Crystal record: Sc2ZrNiCu2Ga3 (Ima2)

Sc2ZrNiCu2Ga3 was built from Sc2ZrNiCu2Al3 (Amm2) by replacing Al by Ga, then rearranging the Sc and Zr atoms into a pattern of space group Ima2.

How was it computed?
Structure relaxed by r2SCAN in our DFT code. Also run on that structure: the hybrid HSE06 (our DFT code). Relaxed separately: PBEsol (our DFT code).

Computing times, on virtual CPUs of a shared AMD EPYC server
Method | k-points | One run
r2SCAN (our DFT code) | 5×5×5 | 3.2 min on 2 CPUs
r2SCAN (VASP) | 5×5×5 | not given
PBEsol (our DFT code) | 5×5×5 | 2.5 min on 1 CPU
r2SCAN (our DFT code, second run) | 5×5×5 | 96 s on 2 CPUs
HSE06 (our DFT code) | 5×5×5 | 3.3 min on 12 CPUs
HISS (our DFT code) | 5×5×5 | 2.7 min on 12 CPUs
One run is the wall time to compute the 18-atom cell from scratch, at fixed geometry with those k-points, plus any analysis of its bands, orbitals and charges, which differs between methods.

The properties listed below are for a state with no moment on Ni. HSE06 tends to make a metal's bands too wide and its moments too large, so a GGA is often nearer to measurement. The density of states is a broadened average over interpolated bands, and can be 20% or more from the value at the Fermi level itself.

Where are the atoms?
The crystal is orthorhombic (Ima2). Its primitive cell in fractional coordinates:
a, b, c = 6.941, 6.912, 7.714 Å; α, β, γ = 116.61°, 116.74°, 90°
Ga 0.25 0.0537 0
Ga 0.75 0.0537 0
Ga 0.3812 0.7949 0.2575
Ga 0.8763 0.7949 0.2575
Ga 0.1188 0.5373 0.7425
Ga 0.6237 0.5373 0.7425
Sc 0.6994 0.1946 0.3989
Sc 0.8006 0.7958 0.6011
Sc 0.9998 0.3962 0.9996
Sc 0.5002 0.3965 0.0004
Zr 0.2009 0.1971 0.4018
Zr 0.2991 0.7953 0.5982
Ni 0.002 0.7981 0.004
Ni 0.498 0.7941 0.996
Cu 0.4136 0.4618 0.3326
Cu 0.919 0.4618 0.3326
Cu 0.0864 0.1292 0.6674
Cu 0.581 0.1292 0.6674

What does the calculation predict?
Method | Formation energy (eV/atom) | Volume per atom (Å³) | Density of states within 0.4 eV of E_F (states/eV per atom)
r2SCAN | −0.585 | 15.88 | 0.45
HSE06 | n/a | n/a | 0.34
PBEsol | −0.581 | 15.56 | 0.51

It has no band gap in r2SCAN. It has none in HSE06 or HISS either.

What is known of its stability?
At 0 K, the machine-learned potential SevenNet-0 finds no imaginary vibration in a supercell of 36 atoms.